Relaxed structures: TaW3S7Te

A uniaxial stress strained TaW3S7Te along [11-20]. Positive strain is tensile. Indices refer to the conventional cell of the ordered crystal (P3m1). The atoms and the rest of the lattice relaxed, so that the only stress is the imposed one.

TaW3S7Te (P3m1), -1.5% uniaxial strain along [11-20], relaxed in r2SCAN+D3(BJ) (VASP):
{"group": "Cm", "cell": {"a": 5.646, "b": 3.2, "c": 25.174, "beta": 90.0}, "sites": [["S", "2a", 0.1651, 0.5, 0.3155], ["S", "2a", 0.1651, 0.5, 0.8037], ["S", "2a", 0.1651, 0.5, 0.4379], ["S", "2a", 0.3348, 0, 0.684], ["S", "2a", 0.3348, 0, 0.5583], ["S", "2a", 0.3348, 0, 0.0714], ["S", "2a", 0.3348, 0, 0.1939], ["Ta", "2a", 0.1669, 0.5, 0.6213], ["Te", "2a", 0.1654, 0.5, 0.9411], ["W", "2a", 0.1672, 0.5, 0.1326], ["W", "2a", 0.3327, 0, 0.3767], ["W", "2a", 0.3332, 0, 0.8636]]}

TaW3S7Te (P3m1), -1.5% uniaxial strain along [11-20], relaxed in rev-vdW-DF2 (VASP):
{"group": "Cm", "cell": {"a": 5.648, "b": 3.201, "c": 25.149, "beta": 90.0}, "sites": [["S", "2a", 0.165, 0.5, 0.3149], ["S", "2a", 0.165, 0.5, 0.4386], ["S", "2a", 0.1651, 0.5, 0.803], ["S", "2a", 0.3349, 0, 0.0706], ["S", "2a", 0.3349, 0, 0.6846], ["S", "2a", 0.3349, 0, 0.5575], ["S", "2a", 0.3349, 0, 0.1944], ["Ta", "2a", 0.1669, 0.5, 0.6212], ["Te", "2a", 0.1654, 0.5, 0.9422], ["W", "2a", 0.1672, 0.5, 0.1325], ["W", "2a", 0.3327, 0, 0.3767], ["W", "2a", 0.3333, 0, 0.8637]]}

TaW3S7Te (P3m1), +1.5% uniaxial strain along [11-20], relaxed in r2SCAN+D3(BJ) (VASP):
{"group": "Cm", "cell": {"a": 5.606, "b": 3.297, "c": 25.072, "beta": 90.0}, "sites": [["S", "2a", 0.1679, 0.5, 0.8064], ["S", "2a", 0.1679, 0.5, 0.9284], ["S", "2a", 0.1694, 0.5, 0.3162], ["S", "2a", 0.1694, 0.5, 0.4414], ["S", "2a", 0.3312, 0, 0.6843], ["S", "2a", 0.3312, 0, 0.5623], ["S", "2a", 0.3314, 0, 0.1959], ["Ta", "2a", 0.3348, 0, 0.3787], ["Te", "2a", 0.3316, 0, 0.0592], ["W", "2a", 0.1655, 0.5, 0.6233], ["W", "2a", 0.1662, 0.5, 0.1364], ["W", "2a", 0.3336, 0, 0.8674]]}

TaW3S7Te (P3m1), +1.5% uniaxial strain along [11-20], relaxed in rev-vdW-DF2 (VASP):
{"group": "Cm", "cell": {"a": 5.609, "b": 3.299, "c": 25.033, "beta": 90.0}, "sites": [["S", "2a", 0.1687, 0.5, 0.5578], ["S", "2a", 0.1687, 0.5, 0.0708], ["S", "2a", 0.1687, 0.5, 0.6844], ["S", "2a", 0.1687, 0.5, 0.1942], ["S", "2a", 0.331, 0, 0.3151], ["S", "2a", 0.3311, 0, 0.4384], ["S", "2a", 0.3314, 0, 0.8034], ["Ta", "2a", 0.334, 0, 0.6212], ["Te", "2a", 0.3317, 0, 0.9419], ["W", "2a", 0.1654, 0.5, 0.3767], ["W", "2a", 0.1663, 0.5, 0.8637], ["W", "2a", 0.3343, 0, 0.1325]]}

TaW3S7Te (P3m1), +3% uniaxial strain along [11-20], relaxed in r2SCAN+D3(BJ) (VASP):
{"group": "Cm", "cell": {"a": 5.584, "b": 3.346, "c": 25.022, "beta": 90.0}, "sites": [["S", "2a", 0.1702, 0.5, 0.5588], ["S", "2a", 0.1703, 0.5, 0.6837], ["S", "2a", 0.1708, 0.5, 0.0717], ["S", "2a", 0.1708, 0.5, 0.1935], ["S", "2a", 0.3282, 0, 0.3158], ["S", "2a", 0.3282, 0, 0.4375], ["S", "2a", 0.3304, 0, 0.8043], ["Ta", "2a", 0.3344, 0, 0.6213], ["Te", "2a", 0.3309, 0, 0.9406], ["W", "2a", 0.1635, 0.5, 0.3766], ["W", "2a", 0.1667, 0.5, 0.8637], ["W", "2a", 0.3355, 0, 0.1326]]}

TaW3S7Te (P3m1), +3% uniaxial strain along [11-20], relaxed in rev-vdW-DF2 (VASP):
{"group": "Cm", "cell": {"a": 5.588, "b": 3.347, "c": 24.977, "beta": 90.01}, "sites": [["S", "2a", 0.1701, 0.5, 0.5579], ["S", "2a", 0.1702, 0.5, 0.6844], ["S", "2a", 0.1712, 0.5, 0.0709], ["S", "2a", 0.1712, 0.5, 0.1941], ["S", "2a", 0.3281, 0, 0.3152], ["S", "2a", 0.3282, 0, 0.4383], ["S", "2a", 0.3302, 0, 0.8036], ["Ta", "2a", 0.3341, 0, 0.6212], ["Te", "2a", 0.3307, 0, 0.9417], ["W", "2a", 0.1636, 0.5, 0.3767], ["W", "2a", 0.1667, 0.5, 0.8637], ["W", "2a", 0.3357, 0, 0.1324]]}

TaW3S7Te (P3m1), +3% uniaxial strain along [11-20], other dimensions held, relaxed in r2SCAN+D3(BJ) (VASP):
{"group": "Cm", "cell": {"a": 5.627, "b": 3.346, "c": 25.123, "beta": 90.0}, "sites": [["S", "2a", 0.1697, 0.5, 0.072], ["S", "2a", 0.1697, 0.5, 0.193], ["S", "2a", 0.1699, 0.5, 0.5593], ["S", "2a", 0.1699, 0.5, 0.6835], ["S", "2a", 0.3299, 0, 0.3162], ["S", "2a", 0.3299, 0, 0.4372], ["S", "2a", 0.3303, 0, 0.8046], ["Ta", "2a", 0.3346, 0, 0.6214], ["Te", "2a", 0.3307, 0, 0.9401], ["W", "2a", 0.1647, 0.5, 0.3767], ["W", "2a", 0.166, 0.5, 0.8636], ["W", "2a", 0.3349, 0, 0.1325]]}

TaW3S7Te (P3m1), +3% uniaxial strain along [11-20], other dimensions held, relaxed in rev-vdW-DF2 (VASP):
{"group": "Cm", "cell": {"a": 5.629, "b": 3.347, "c": 25.09, "beta": 90.0}, "sites": [["S", "2a", 0.1698, 0.5, 0.5584], ["S", "2a", 0.1698, 0.5, 0.684], ["S", "2a", 0.17, 0.5, 0.0712], ["S", "2a", 0.17, 0.5, 0.1936], ["S", "2a", 0.3297, 0, 0.3157], ["S", "2a", 0.3297, 0, 0.438], ["S", "2a", 0.3302, 0, 0.8039], ["Ta", "2a", 0.3343, 0, 0.6213], ["Te", "2a", 0.3306, 0, 0.9411], ["W", "2a", 0.1647, 0.5, 0.3768], ["W", "2a", 0.166, 0.5, 0.8636], ["W", "2a", 0.335, 0, 0.1323]]}
